Relaxed structures: Ni2Ge

Films of Ni2Ge with (001) faces were cut to different thicknesses. Each has the bulk's composition, and bare surfaces. The in-plane lattice was held at the bulk's, and all atoms relaxed.

The (001) surface of Ni2Ge (Pnma), 14.6 Å film, relaxed in PBE (Quantum ESPRESSO):
24
Lattice="5.1486 0 0 0 3.8333 0 0 0 26.6976" pbc="T T F"
Ni 4.344 0.958 6.7
Ge 1.656 0.958 6.79
Ni 2.935 2.875 7.669
Ni 0.398 2.875 7.969
Ge 4.173 0.958 8.951
Ni 1.726 0.958 9.256
Ni 3.46 2.875 10.173
Ge 1.085 2.875 10.492
Ni 4.95 0.958 11.243
Ni 2.36 0.958 11.84
Ge 3.668 2.875 12.541
Ni 0.887 2.875 12.889
Ni 4.262 0.958 13.808
Ge 1.481 0.958 14.156
Ni 2.789 2.875 14.858
Ni 0.199 2.875 15.455
Ge 4.064 0.958 16.205
Ni 1.689 0.958 16.525
Ni 3.422 2.875 17.442
Ge 0.976 2.875 17.747
Ni 4.751 0.958 18.729
Ni 2.213 0.958 19.028
Ge 3.493 2.875 19.907
Ni 0.804 2.875 19.998
